Relaxed structures from a DFT study of Rh on Ga's site in ZnInGaO4 (R3m)

They can include metastable forms and reference structures, such as a clean host or a free molecule. Learned potentials proposed many of the starting structures, and made any amorphous part.

A periodic cell (Ga8In9O36RhZn9, atomic moments summing to 1.9 μB), relaxed in r2SCAN:
63
Lattice="-4.966 -8.6013 0 4.966 -8.6013 0 -1.6553 -4.7785 8.5883" pbc="T T T"
Zn -0.02 -11.462 0.005
Zn -1.633 -2.855 -0.001
O -0.016 -15.302 0.549
O -1.673 -12.441 0.546
O 1.659 -12.43 0.482
O 0.002 -9.54 0.546
O 3.308 -9.542 0.549
O -1.642 -6.7 0.548
O 0.012 -3.837 0.548
O -3.309 -9.563 0.553
O 1.65 -6.692 0.552
O 0.009 -17.208 2.505
Ga -0.025 -15.316 2.525
O 1.652 -14.457 2.487
O -1.66 -14.342 2.505
Ga -1.683 -12.438 2.52
Rh 1.66 -12.428 2.526
O -3.308 -11.465 2.51
O -0.098 -11.413 2.469
O 3.414 -11.406 2.485
Ga -3.31 -9.559 2.523
Ga -0.003 -9.527 2.519
Ga 3.32 -9.524 2.525
O -1.658 -8.607 2.507
O 1.658 -8.596 2.507
Ga -1.632 -6.712 2.519
Ga 1.656 -6.692 2.521
O 0.007 -5.739 2.509
Ga 0.03 -3.834 2.52
O -1.655 -18.151 4.481
O -3.31 -15.294 4.475
O -0.008 -15.297 4.481
O -4.964 -12.431 4.474
O -1.657 -12.433 4.473
O 1.659 -12.427 4.544
O -3.313 -9.557 4.475
O 0.004 -9.553 4.472
O -1.65 -6.692 4.474
In -3.312 -11.468 5.54
In -1.656 -8.602 5.542
In 0 -5.737 5.544
In 0 -17.204 5.559
In 1.655 -14.352 5.559
In -1.659 -14.337 5.551
In -0.014 -11.46 5.554
In 3.323 -11.461 5.561
In 1.653 -8.601 5.551
O -1.662 -16.245 6.618
O -3.316 -13.377 6.604
O -0.004 -13.378 6.605
O -4.962 -10.515 6.614
O -1.664 -10.509 6.602
O 1.651 -10.512 6.608
O -3.308 -7.649 6.615
O -0.005 -7.644 6.605
O -1.653 -4.781 6.609
Zn -3.313 -13.386 8.569
Zn 0.001 -13.377 8.569
Zn -4.969 -10.542 8.586
Zn -1.656 -10.518 8.567
Zn 1.648 -10.523 8.571
Zn 0 -7.648 8.569
Zn -1.651 -4.785 8.575

A periodic cell (Ga8In9O36RhZn9, charge +2, atomic moments summing to 3.8 μB), relaxed in r2SCAN:
63
Lattice="-4.966 -8.6013 0 4.966 -8.6013 0 -1.6553 -4.7785 8.5883" pbc="T T T"
Zn -4.958 -8.61 0.001
Zn -0.003 -5.738 0.002
O -3.307 -9.564 0.55
O 1.653 -6.692 0.547
O 0.013 -15.28 0.557
O -1.651 -12.428 0.551
O 1.658 -12.428 0.586
O 0.001 -9.564 0.552
O 3.305 -9.578 0.558
O -1.664 -6.689 0.574
O -0.009 -3.823 0.574
O 0.001 -17.204 2.491
Ga -0.04 -15.318 2.525
O 1.66 -14.395 2.499
O -1.662 -14.343 2.495
Ga -1.697 -12.451 2.526
Rh 1.66 -12.428 2.525
O -3.306 -11.471 2.504
O -0.048 -11.443 2.465
O 3.363 -11.445 2.5
Ga -3.307 -9.561 2.516
Ga 0.001 -9.51 2.526
Ga 3.313 -9.511 2.524
O -1.652 -8.606 2.507
O 1.657 -8.594 2.495
Ga -1.607 -6.723 2.539
Ga 1.656 -6.692 2.525
O 0.011 -5.742 2.508
Ga 0.051 -3.851 2.539
O 1.65 -12.42 4.449
O -1.662 -18.184 4.462
O -3.308 -15.295 4.476
O 0.017 -15.274 4.462
O -4.99 -12.417 4.478
O -1.626 -12.414 4.465
O -3.313 -9.559 4.46
O 0.005 -9.591 4.465
O -1.676 -6.674 4.478
In 0.002 -17.204 5.511
In -1.658 -14.332 5.539
In -3.308 -11.461 5.532
In -1.661 -8.61 5.53
In 1.65 -8.603 5.539
In 1.65 -14.373 5.606
In -0.04 -11.447 5.622
In 3.342 -11.448 5.605
In 0.002 -5.736 5.554
O -1.643 -16.255 6.593
O -3.311 -13.366 6.598
O 0.012 -13.374 6.604
O -4.952 -10.487 6.613
O -1.684 -10.497 6.627
O 1.656 -10.529 6.603
O -3.324 -7.672 6.612
O -0.014 -7.655 6.598
O -1.68 -4.765 6.61
Zn -1.718 -16.214 8.533
Zn -4.956 -10.579 8.541
Zn -3.25 -7.625 8.54
Zn -3.317 -13.383 8.563
Zn 0.001 -13.378 8.581
Zn 1.65 -10.522 8.581
Zn -0.005 -7.647 8.564

A periodic cell (Ga8In9O36RhZn9, charge -2), relaxed in r2SCAN:
63
Lattice="-4.966 -8.6013 0 4.966 -8.6013 0 -1.6553 -4.7785 8.5883" pbc="T T T"
Zn -3.307 -11.468 0.023
Zn -1.657 -8.609 0.022
Zn -3.349 -5.817 0.021
Zn -1.607 -2.799 0.024
Zn 0.095 -11.524 0.174
O 1.8 -12.512 0.415
O -0.099 -15.305 0.491
O -1.665 -12.451 0.527
O 0.016 -9.538 0.527
O 3.27 -9.47 0.492
O -1.633 -6.697 0.519
O 1.629 -6.677 0.529
O 0.015 -3.844 0.52
O -3.327 -9.551 0.558
O -0.018 -17.195 2.495
Ga -0.123 -15.327 2.535
O 1.51 -14.632 2.468
O -1.704 -14.323 2.51
Rh 2.115 -12.692 2.48
Ga -1.68 -12.394 2.511
O -3.357 -11.474 2.495
O -0.125 -11.397 2.491
O 3.493 -11.198 2.471
Ga -3.322 -9.553 2.532
Ga -0.041 -9.552 2.511
Ga 3.278 -9.436 2.536
O -1.676 -8.56 2.494
O 1.619 -8.566 2.51
Ga 1.649 -6.687 2.531
Ga -1.68 -6.584 2.513
O 0.06 -5.771 2.531
Ga -0.106 -3.858 2.513
O -1.67 -18.081 4.533
O -3.292 -15.304 4.521
O -0.074 -15.32 4.533
O -1.685 -12.462 4.476
O 1.773 -12.493 4.513
O -4.947 -12.437 4.482
O -3.336 -9.544 4.484
O 0.015 -9.514 4.476
O -1.637 -6.704 4.481
In 0.027 -11.485 5.383
In 1.66 -14.357 5.533
In -3.307 -11.473 5.539
In 3.33 -11.464 5.533
In -1.652 -8.604 5.54
In 0.002 -5.738 5.54
In -0.018 -17.194 5.644
In -1.667 -14.35 5.626
In 1.66 -8.586 5.627
O -3.323 -13.373 6.633
O 0.004 -13.34 6.563
O -4.968 -10.543 6.61
O -1.636 -10.525 6.558
O 1.623 -10.538 6.563
O -3.288 -7.631 6.612
O -0.014 -7.64 6.633
O -1.622 -4.799 6.606
O -1.661 -16.245 6.732
Zn -0.029 -13.334 8.526
Zn -1.672 -10.506 8.534
Zn 1.6 -10.513 8.526
Zn 3.3 -13.378 8.554

A periodic cell (Ga8In9O36RhZn9, charge -1, atomic moments summing to 0.9 μB), relaxed in r2SCAN:
63
Lattice="-4.966 -8.6013 0 4.966 -8.6013 0 -1.6553 -4.7785 8.5883" pbc="T T T"
Zn -3.293 -11.464 -0.001
Zn -3.344 -5.806 0.016
Zn -1.615 -2.809 0.019
Zn 0.063 -11.506 0.083
O 1.755 -12.488 0.438
O -0.082 -15.305 0.516
O -1.654 -12.439 0.538
O 0.01 -9.553 0.537
O 3.277 -9.486 0.517
O -1.645 -6.713 0.54
O 0.023 -3.824 0.541
O -3.322 -9.554 0.553
O 1.61 -6.666 0.551
O 0 -17.206 2.497
Ga -0.088 -15.332 2.53
O 1.567 -14.599 2.477
O -1.697 -14.339 2.509
Rh 1.871 -12.555 2.501
Ga -1.637 -12.425 2.517
O -3.29 -11.463 2.501
O -0.048 -11.439 2.485
O 3.487 -11.264 2.478
Ga -3.317 -9.555 2.529
Ga 0.008 -9.572 2.517
Ga 3.299 -9.464 2.531
O -1.652 -8.624 2.501
O 1.636 -8.564 2.51
Ga -1.673 -6.715 2.518
Ga 1.612 -6.665 2.528
O -0.028 -5.719 2.515
Ga 0.01 -3.797 2.518
O -1.667 -18.101 4.514
O -3.323 -15.285 4.491
O -0.057 -15.312 4.513
O 1.732 -12.471 4.537
O -4.948 -12.425 4.473
O -1.666 -12.441 4.476
O -3.326 -9.55 4.483
O 0.007 -9.541 4.477
O -1.647 -6.708 4.474
In 1.65 -14.356 5.539
In -3.306 -11.468 5.54
In 0.016 -11.479 5.467
In 3.324 -11.458 5.538
In -1.655 -8.607 5.542
In -0.009 -5.73 5.538
In -0.009 -17.198 5.604
In -1.667 -14.339 5.579
In 1.652 -8.591 5.58
O -3.322 -13.375 6.616
O -0.005 -13.359 6.589
O -4.966 -10.533 6.614
O -1.646 -10.519 6.583
O 1.635 -10.521 6.589
O -3.295 -7.638 6.616
O -0.01 -7.639 6.617
O -1.638 -4.79 6.604
O -1.67 -16.239 6.672
Zn -3.309 -13.401 8.587
Zn 3.303 -13.381 8.561
Zn -0.027 -13.341 8.551
Zn -1.69 -10.495 8.551
Zn 1.607 -10.513 8.551

A periodic cell (Ga8In9O36RhZn9, charge +1, atomic moments summing to 2.9 μB), relaxed in r2SCAN:
63
Lattice="-4.966 -8.6013 0 4.966 -8.6013 0 -1.6553 -4.7785 8.5883" pbc="T T T"
O 1.645 -12.414 0.54
O -3.305 -9.567 0.549
O 1.655 -6.696 0.549
O -0.004 -15.3 0.555
O -1.649 -12.43 0.561
O 0.004 -9.567 0.561
O 3.313 -9.557 0.556
O -1.651 -6.697 0.555
O 0 -3.83 0.556
O 0.01 -17.208 2.505
Ga -0.017 -15.314 2.522
O 1.665 -14.398 2.479
O -1.658 -14.346 2.504
Ga -1.712 -12.454 2.53
Rh 1.596 -12.379 2.524
O -3.316 -11.47 2.505
O -0.09 -11.423 2.506
O 3.375 -11.448 2.489
Ga -3.308 -9.561 2.519
Ga -0.006 -9.498 2.526
Ga 3.322 -9.53 2.522
O -1.659 -8.599 2.506
O 1.662 -8.599 2.504
Ga -1.627 -6.705 2.525
Ga 1.659 -6.695 2.52
O 0.011 -5.743 2.505
Ga 0.03 -3.845 2.528
O -1.654 -18.173 4.467
O -3.308 -15.296 4.471
O 0.01 -15.287 4.467
O -4.969 -12.425 4.477
O -1.638 -12.421 4.472
O 1.658 -12.421 4.493
O -3.304 -9.565 4.469
O 0.005 -9.578 4.469
O -1.657 -6.687 4.474
In 0.005 -17.207 5.526
In -1.655 -14.338 5.535
In -3.311 -11.468 5.549
In -1.656 -8.604 5.541
In 1.657 -8.605 5.534
In 0.004 -5.738 5.548
In 1.656 -14.363 5.57
In -0.022 -11.455 5.607
In 3.336 -11.454 5.58
O -1.649 -16.252 6.592
O -3.305 -13.38 6.602
O 0.005 -13.381 6.605
O -4.956 -10.497 6.622
O -1.669 -10.504 6.619
O 1.658 -10.517 6.609
O -3.318 -7.661 6.612
O 0.001 -7.654 6.6
O -1.667 -4.773 6.601
Zn -1.709 -16.221 8.53
Zn -3.314 -13.384 8.567
Zn 0.005 -13.384 8.577
Zn -4.966 -10.549 8.579
Zn -1.656 -10.519 8.584
Zn 1.655 -10.523 8.579
Zn -0.004 -7.651 8.566
Zn -3.277 -7.628 8.564
Zn -1.647 -4.787 8.576

A periodic cell (Ga8In9O36RhZn9, charge -1, atomic moments summing to 1 μB), relaxed in r2SCAN:
63
Lattice="-4.966 -8.6013 0 4.966 -8.6013 0 -1.6553 -4.7785 8.5883" pbc="T T T"
Zn -3.309 -11.464 0.015
Zn -1.656 -8.607 0.013
Zn 0.053 -11.507 0.17
O -0.069 -15.285 0.512
O -1.679 -12.46 0.522
O 1.806 -12.489 0.508
O 0.02 -9.526 0.518
O 3.279 -9.479 0.502
O -1.648 -6.684 0.538
O 1.62 -6.671 0.539
O 0.002 -3.835 0.536
O -3.328 -9.545 0.556
O -0.022 -17.201 2.498
Ga -0.121 -15.332 2.539
O 1.544 -14.646 2.529
O -1.704 -14.333 2.505
Rh 2.076 -12.736 2.485
Ga -1.675 -12.407 2.51
O -3.335 -11.467 2.498
O -0.148 -11.387 2.462
O 3.459 -11.252 2.495
Ga -3.322 -9.553 2.525
Ga -0.02 -9.557 2.51
Ga 3.278 -9.462 2.531
O -1.662 -8.592 2.497
O 1.628 -8.565 2.504
Ga -1.648 -6.675 2.516
Ga 1.636 -6.681 2.537
O 0.03 -5.748 2.536
Ga -0.044 -3.825 2.513
O -1.673 -18.086 4.522
O -3.3 -15.299 4.52
O -0.073 -15.307 4.527
O -1.677 -12.462 4.476
O 1.77 -12.484 4.454
O -4.955 -12.431 4.475
O -3.33 -9.543 4.475
O 0.021 -9.523 4.478
O -1.64 -6.697 4.48
In 0.014 -11.477 5.406
In 1.654 -14.358 5.545
In -3.304 -11.469 5.528
In 3.329 -11.452 5.527
In -1.649 -8.606 5.537
In 0 -5.732 5.548
In -0.018 -17.19 5.606
In -1.67 -14.348 5.629
In 1.66 -8.586 5.627
O -3.327 -13.362 6.629
O 0.018 -13.336 6.56
O 1.629 -10.551 6.562
O -4.963 -10.524 6.605
O -1.646 -10.52 6.565
O -3.296 -7.64 6.609
O -0.019 -7.637 6.631
O -1.645 -4.78 6.597
O -1.65 -16.251 6.731
Zn -0.023 -13.329 8.531
Zn -1.67 -10.503 8.532
Zn 1.599 -10.522 8.531
Zn 3.303 -13.364 8.556
Zn -5 -10.59 8.567
Zn -3.252 -7.563 8.582

A periodic cell (Ga24In25O100RhZn25, atomic moments summing to 1.9 μB), relaxed in r2SCAN:
175
Lattice="-8.2766 -4.7785 8.5883 0 9.557 8.5883 -8.2766 4.7785 -8.5883" pbc="T T T"
Ga -9.929 3.824 -6.06
Ga -6.623 3.825 -6.06
O -8.276 4.779 -6.08
Ga -8.276 6.687 -6.06
O -9.929 3.826 -4.107
O -6.626 3.826 -4.107
O -8.278 6.686 -4.107
In -13.243 1.912 -3.039
In -9.932 1.913 -3.036
In -6.623 1.914 -3.035
In -3.311 1.912 -3.038
In -11.586 4.779 -3.034
In -8.278 4.78 -3.021
In -4.969 4.78 -3.035
In -9.932 7.645 -3.034
In -6.623 7.645 -3.036
In -8.277 10.514 -3.04
O -11.591 2.866 -1.98
O -8.278 2.862 -1.971
O -4.965 2.867 -1.98
O -9.937 5.738 -1.97
O -6.617 5.739 -1.971
O -8.277 8.606 -1.981
Zn -8.277 2.836 0.002
Zn -11.595 2.863 -0.015
Zn -4.959 2.863 -0.014
Zn -9.959 5.751 0.005
Zn -6.593 5.752 0.003
Zn -8.276 8.611 -0.015
O -8.275 4.778 0.486
O -13.25 1.908 0.556
O -9.951 1.899 0.551
O -6.602 1.9 0.553
O -3.304 1.908 0.557
O -11.609 4.768 0.551
O -4.946 4.769 0.553
O -9.933 7.672 0.551
O -6.62 7.67 0.551
O -8.277 10.522 0.556
Ga -11.593 -0.961 2.527
Ga -8.276 -0.959 2.526
Ga -4.959 -0.961 2.527
O -13.245 -0.002 2.51
O -9.939 -0.018 2.509
O -6.614 -0.018 2.509
O -3.308 -0.002 2.51
Ga -13.249 1.908 2.526
Ga -9.956 1.884 2.526
Ga -6.597 1.885 2.526
Ga -3.304 1.908 2.527
O -8.277 2.752 2.486
O -14.9 2.866 2.51
O -11.594 2.862 2.508
O -4.958 2.863 2.51
O -1.652 2.866 2.51
Ga -14.905 4.776 2.526
Ga -11.621 4.772 2.525
Rh -8.274 4.778 2.52
Ga -4.93 4.772 2.526
Ga -1.647 4.776 2.527
O -13.261 5.737 2.509
O -3.291 5.737 2.509
O -10.029 5.791 2.474
O -6.521 5.793 2.484
Ga -13.245 7.647 2.526
Ga -3.308 7.648 2.526
Ga -9.943 7.68 2.525
Ga -6.609 7.681 2.527
O -11.599 8.616 2.509
O -8.276 8.611 2.509
O -4.953 8.617 2.509
Ga -11.588 10.521 2.526
Ga -8.276 10.521 2.526
Ga -4.964 10.522 2.527
O -9.932 11.472 2.51
O -6.62 11.472 2.51
O -11.592 -0.956 4.478
O -8.278 -0.955 4.477
O -4.962 -0.956 4.478
O -13.246 1.911 4.477
O -9.941 1.908 4.48
O -6.614 1.908 4.479
O -3.308 1.91 4.478
O -14.901 4.777 4.478
O -11.593 4.776 4.478
O -8.276 4.779 4.532
O -4.96 4.775 4.479
O -1.653 4.776 4.478
O -13.244 7.647 4.476
O -3.311 7.647 4.477
O -9.932 7.652 4.478
O -6.623 7.655 4.48
O -11.587 10.517 4.478
O -8.277 10.517 4.477
O -4.968 10.518 4.479
In -8.278 -2.867 5.549
In -9.935 -0.003 5.55
In -6.619 -0.003 5.549
In -13.247 5.735 5.548
In -3.307 5.735 5.549
In -14.899 8.603 5.549
In -11.589 8.605 5.548
In -4.965 8.606 5.55
In -1.656 8.603 5.549
In -11.591 2.867 5.552
In -8.276 2.854 5.561
In -4.964 2.866 5.552
In -9.944 5.742 5.561
In -6.61 5.741 5.561
In -8.278 8.605 5.552
O -9.932 -1.913 6.609
O -6.623 -1.913 6.609
O -8.277 0.949 6.612
O -11.587 0.955 6.611
O -4.968 0.955 6.611
O -13.243 3.827 6.61
O -9.936 3.821 6.614
O -6.618 3.821 6.615
O -3.311 3.826 6.611
O -14.9 6.693 6.608
O -11.594 6.694 6.611
O -8.277 6.695 6.614
O -4.961 6.694 6.612
O -1.654 6.693 6.609
O -13.245 9.558 6.608
O -9.935 9.557 6.61
O -6.621 9.558 6.611
O -3.309 9.558 6.609
Zn -9.93 -1.913 8.577
Zn -6.624 -1.913 8.577
Zn -11.577 0.957 8.578
Zn -8.277 0.956 8.579
Zn -4.977 0.957 8.577
Zn -13.237 3.833 8.577
Zn -9.932 3.824 8.58
Zn -6.622 3.824 8.58
Zn -3.317 3.832 8.577
Zn -14.899 6.694 8.576
Zn -11.588 6.691 8.579
Zn -8.277 6.69 8.58
Zn -4.966 6.691 8.579
Zn -1.655 6.694 8.577
Zn -9.937 9.548 8.577
Zn -6.617 9.548 8.578
Zn -13.246 9.556 8.576
Zn -3.308 9.556 8.577
O -8.277 -2.869 9.145
O -9.926 -0.004 9.144
O -6.628 -0.004 9.144
O -11.587 2.868 9.145
O -8.277 2.867 9.144
O -4.967 2.868 9.145
O -13.244 5.743 9.144
O -9.933 5.735 9.144
O -6.622 5.735 9.144
O -3.31 5.743 9.144
O -14.9 8.603 9.144
O -11.595 8.599 9.144
O -8.277 8.602 9.145
O -4.959 8.599 9.144
O -1.654 8.603 9.145
O -8.276 0.958 11.097
Ga -8.276 2.868 11.114
O -9.93 3.824 11.095
O -6.622 3.824 11.095
Ga -9.931 5.734 11.114
Ga -6.621 5.734 11.114
O -11.585 6.689 11.097
O -8.276 6.688 11.095
O -4.967 6.689 11.097
O -8.277 2.868 13.064
O -9.932 5.735 13.064
O -6.622 5.735 13.064
O -8.277 4.779 15.197
Zn -8.277 4.779 17.165

A periodic cell (Ga24In25O100RhZn25, charge +2, atomic moments summing to 3.8 μB), relaxed in r2SCAN:
175
Lattice="-8.2766 -4.7785 8.5883 0 9.557 8.5883 -8.2766 4.7785 -8.5883" pbc="T T T"
Ga -9.929 3.824 -6.07
Ga -6.624 3.824 -6.07
O -8.276 4.779 -6.076
Ga -8.276 6.687 -6.069
O -9.933 3.823 -4.116
O -6.622 3.823 -4.117
O -8.277 6.691 -4.116
In -9.938 1.912 -3.052
In -6.617 1.912 -3.054
In -11.59 4.774 -3.051
In -8.277 4.779 -3.071
In -4.964 4.774 -3.054
In -9.93 7.65 -3.05
In -6.624 7.65 -3.051
In -13.247 1.91 -3.041
In -3.308 1.91 -3.041
In -8.278 10.517 -3.04
O -11.583 2.87 -1.981
O -8.277 2.876 -1.984
O -4.971 2.87 -1.982
O -9.924 5.73 -1.978
O -6.629 5.73 -1.982
O -8.277 8.597 -1.98
Zn -8.276 2.795 -0.054
Zn -6.558 5.77 -0.051
Zn -11.599 2.861 -0.022
Zn -4.952 2.859 -0.024
Zn -9.999 5.773 -0.046
Zn -8.277 8.616 -0.021
O -13.242 1.913 0.555
O -9.928 1.921 0.563
O -6.625 1.919 0.562
O -3.311 1.912 0.555
O -11.585 4.778 0.561
O -8.273 4.777 0.579
O -4.972 4.778 0.561
O -9.929 7.643 0.561
O -6.626 7.638 0.563
O -8.277 10.512 0.555
Ga -11.598 -0.963 2.524
Ga -8.277 -0.964 2.525
Ga -4.955 -0.964 2.524
O -13.245 -0.001 2.51
O -9.939 -0.013 2.5
O -6.614 -0.014 2.503
O -3.307 -0.002 2.511
Ga -13.259 1.902 2.523
Ga -9.98 1.87 2.536
Ga -6.571 1.869 2.534
Ga -3.292 1.901 2.524
O -8.276 2.805 2.492
O -14.9 2.865 2.509
O -11.598 2.861 2.504
O -4.954 2.86 2.504
O -1.651 2.865 2.51
Ga -14.909 4.773 2.525
Ga -11.645 4.758 2.537
Rh -8.275 4.772 2.526
Ga -4.906 4.757 2.534
Ga -1.643 4.773 2.525
O -13.256 5.734 2.503
O -3.295 5.734 2.502
O -9.984 5.763 2.475
O -6.568 5.763 2.489
Ga -13.249 7.65 2.526
Ga -3.304 7.649 2.526
Ga -9.943 7.706 2.536
Ga -6.61 7.706 2.535
O -11.594 8.612 2.504
O -8.277 8.613 2.504
O -4.959 8.613 2.5
Ga -11.588 10.525 2.524
Ga -8.277 10.532 2.523
Ga -4.965 10.525 2.524
O -9.931 11.472 2.51
O -6.621 11.472 2.51
O -8.279 4.779 4.45
O -11.586 -0.954 4.473
O -8.279 -0.951 4.471
O -4.966 -0.955 4.474
O -13.241 1.914 4.476
O -9.917 1.926 4.474
O -6.638 1.927 4.472
O -3.312 1.912 4.476
O -14.898 4.779 4.474
O -11.566 4.785 4.474
O -4.986 4.785 4.472
O -1.656 4.779 4.474
O -13.241 7.644 4.472
O -9.927 7.623 4.473
O -6.627 7.626 4.473
O -3.315 7.645 4.471
O -11.588 10.512 4.473
O -8.278 10.51 4.475
O -4.966 10.511 4.473
In -8.277 -2.874 5.545
In -6.621 -0.016 5.55
In -14.905 8.605 5.545
In -1.65 8.605 5.545
In -9.934 -0.015 5.552
In -8.278 2.825 5.61
In -11.591 2.866 5.554
In -4.962 2.865 5.552
In -13.256 5.741 5.551
In -3.297 5.741 5.551
In -9.969 5.755 5.612
In -6.586 5.756 5.606
In -11.6 8.61 5.55
In -8.278 8.605 5.553
In -4.955 8.61 5.552
O -9.932 -1.916 6.606
O -6.623 -1.915 6.606
O -8.277 0.935 6.622
O -11.585 0.958 6.605
O -4.971 0.959 6.605
O -13.239 3.825 6.607
O -9.912 3.834 6.603
O -6.641 3.834 6.602
O -3.316 3.825 6.605
O -14.903 6.693 6.606
O -11.606 6.701 6.622
O -8.277 6.667 6.602
O -4.949 6.7 6.621
O -1.653 6.693 6.607
O -13.248 9.56 6.605
O -9.932 9.553 6.606
O -6.623 9.554 6.605
O -3.307 9.559 6.606
Zn -9.927 -1.92 8.573
Zn -6.626 -1.919 8.573
Zn -8.277 0.942 8.594
Zn -11.571 0.957 8.572
Zn -4.982 0.958 8.572
Zn -13.234 3.837 8.575
Zn -9.932 3.823 8.59
Zn -6.622 3.824 8.588
Zn -3.32 3.837 8.572
Zn -14.903 6.699 8.572
Zn -11.6 6.698 8.594
Zn -8.276 6.69 8.589
Zn -4.954 6.698 8.594
Zn -1.651 6.698 8.573
Zn -9.939 9.543 8.575
Zn -6.615 9.543 8.572
Zn -13.252 9.557 8.572
Zn -3.301 9.557 8.573
O -8.276 -2.869 9.141
O -9.936 -0.009 9.142
O -6.617 -0.008 9.143
O -11.592 2.863 9.14
O -8.276 2.861 9.131
O -4.961 2.864 9.139
O -13.253 5.736 9.143
O -9.936 5.737 9.131
O -6.617 5.737 9.132
O -3.302 5.735 9.143
O -14.901 8.604 9.141
O -11.594 8.611 9.143
O -8.276 8.607 9.14
O -4.961 8.611 9.143
O -1.653 8.603 9.141
O -8.276 0.955 11.087
Ga -8.276 2.866 11.111
O -9.93 3.823 11.08
O -6.622 3.823 11.08
Ga -9.932 5.734 11.11
Ga -6.62 5.734 11.111
O -11.587 6.689 11.086
O -8.276 6.688 11.08
O -4.965 6.689 11.087
O -8.278 2.865 13.058
O -9.934 5.735 13.057
O -6.621 5.735 13.057
O -8.278 4.779 15.192
Zn -8.277 4.779 17.159

A periodic cell (Ga24In25O100RhZn25, charge -1, atomic moments summing to 0.9 μB), relaxed in r2SCAN:
175
Lattice="-8.2766 -4.7785 8.5883 0 9.557 8.5883 -8.2766 4.7785 -8.5883" pbc="T T T"
Ga -6.634 3.829 -6.051
O -8.285 4.783 -6.08
Ga -9.938 3.831 -6.05
Ga -8.287 6.69 -6.05
O -9.934 3.833 -4.097
O -6.64 3.832 -4.097
O -8.287 6.686 -4.097
In -13.249 1.907 -3.044
In -9.939 1.911 -3.03
In -6.633 1.919 -3.022
In -3.321 1.916 -3.031
In -11.585 4.783 -3.014
In -8.285 4.782 -2.983
In -4.979 4.784 -3.023
In -9.936 7.64 -3.014
In -6.625 7.651 -3.03
In -8.277 10.519 -3.044
O -8.291 2.85 -1.967
O -11.607 2.86 -1.986
O -4.972 2.87 -1.97
O -6.614 5.754 -1.967
O -8.281 8.621 -1.987
O -9.939 5.738 -1.94
Zn -3.32 0.007 -0.003
Zn -0.01 0.005 -0.007
Zn -8.303 2.8 0.026
Zn -11.621 2.857 -0.018
Zn -4.978 2.873 -0.001
Zn -1.666 2.871 -0.003
Zn -13.235 5.733 -0.005
Zn -6.579 5.788 0.026
Zn -11.583 8.595 -0.005
Zn -8.285 8.634 -0.018
Zn -9.887 5.708 0.078
O -8.191 4.727 0.443
O -10.004 1.87 0.519
O -11.6 4.757 0.538
O -9.92 7.667 0.537
O -6.622 7.726 0.519
O -13.278 1.902 0.557
O -6.6 1.886 0.552
O -3.315 1.913 0.562
O -4.935 4.772 0.552
O -8.286 10.547 0.557
Ga -11.61 -0.973 2.53
Ga -8.283 -0.957 2.527
Ga -4.964 -0.963 2.531
O -9.963 -0.052 2.508
O -13.254 -0.002 2.512
O -6.617 -0.028 2.512
O -3.316 0.003 2.512
Ga -10.012 1.849 2.52
Ga -13.264 1.911 2.531
Ga -6.63 1.892 2.527
Ga -3.318 1.915 2.534
O -8.356 2.602 2.481
O -14.914 2.87 2.514
O -11.62 2.858 2.508
O -4.969 2.868 2.517
O -1.661 2.87 2.512
Rh -8.093 4.668 2.496
Ga -14.897 4.781 2.528
Ga -11.577 4.779 2.518
Ga -4.957 4.796 2.527
Ga -1.649 4.78 2.531
O -13.249 5.731 2.507
O -3.286 5.743 2.512
O -10.013 5.782 2.482
O -6.438 5.933 2.481
Ga -13.235 7.641 2.525
Ga -9.928 7.637 2.518
Ga -6.609 7.745 2.52
Ga -3.313 7.65 2.527
O -11.589 8.608 2.507
O -8.286 8.634 2.507
O -4.938 8.652 2.508
Ga -11.589 10.51 2.528
Ga -8.287 10.531 2.531
Ga -4.963 10.539 2.53
O -9.943 11.481 2.514
O -6.625 11.478 2.512
O -11.61 -0.96 4.486
O -8.287 -0.957 4.479
O -4.963 -0.96 4.482
O -13.259 1.908 4.482
O -9.981 1.886 4.498
O -6.607 1.897 4.485
O -3.307 1.909 4.488
O -8.211 4.738 4.532
O -14.899 4.782 4.478
O -11.598 4.763 4.479
O -4.948 4.773 4.485
O -1.652 4.777 4.482
O -13.247 7.647 4.475
O -9.925 7.661 4.48
O -6.625 7.699 4.498
O -3.316 7.654 4.479
O -11.592 10.511 4.478
O -8.283 10.527 4.481
O -4.975 10.533 4.486
In -6.622 -0.004 5.548
In -8.277 2.848 5.544
In -13.237 5.733 5.544
In -9.913 5.722 5.485
In -6.606 5.742 5.543
In -3.309 5.736 5.547
In -14.9 8.602 5.549
In -11.584 8.595 5.544
In -8.285 -2.864 5.551
In -9.947 -0.005 5.558
In -11.597 2.866 5.561
In -4.968 2.868 5.554
In -8.281 8.609 5.561
In -4.97 8.616 5.558
In -1.663 8.606 5.551
O -9.938 -1.915 6.617
O -6.63 -1.916 6.611
O -8.28 0.945 6.613
O -4.973 0.95 6.616
O -11.599 0.95 6.628
O -13.243 3.833 6.611
O -9.932 3.825 6.605
O -6.602 3.811 6.627
O -3.31 3.831 6.616
O -14.898 6.695 6.607
O -11.577 6.683 6.592
O -8.28 6.687 6.605
O -4.96 6.697 6.613
O -1.656 6.699 6.611
O -13.248 9.553 6.608
O -9.942 9.551 6.612
O -6.623 9.568 6.628
O -3.312 9.563 6.617
Zn -6.64 -1.908 8.58
Zn -11.576 0.962 8.592
Zn -8.272 0.962 8.578
Zn -9.93 3.83 8.566
Zn -6.618 3.821 8.579
Zn -13.23 3.855 8.578
Zn -14.903 6.701 8.575
Zn -11.582 6.686 8.557
Zn -8.282 6.684 8.566
Zn -4.969 6.682 8.578
Zn -1.668 6.704 8.58
Zn -9.955 9.528 8.578
Zn -6.621 9.542 8.592
Zn -13.256 9.555 8.576
O -8.29 -2.865 9.15
O -9.919 0.001 9.148
O -6.624 0 9.145
O -11.585 2.879 9.145
O -8.28 2.871 9.147
O -4.966 2.866 9.148
O -9.935 5.735 9.149
O -6.627 5.734 9.147
O -3.312 5.736 9.145
O -13.244 5.768 9.142
O -14.913 8.609 9.149
O -11.618 8.585 9.143
O -8.287 8.592 9.145
O -4.96 8.588 9.148
O -1.664 8.612 9.15
O -8.273 0.96 11.101
Ga -8.276 2.87 11.114
O -9.929 3.824 11.101
O -6.619 3.821 11.098
Ga -9.931 5.733 11.115
Ga -6.624 5.732 11.114
O -11.582 6.685 11.104
O -8.277 6.686 11.101
O -4.969 6.683 11.101
O -8.281 2.874 13.065
O -9.938 5.737 13.068
O -6.63 5.733 13.065
O -8.281 4.781 15.2
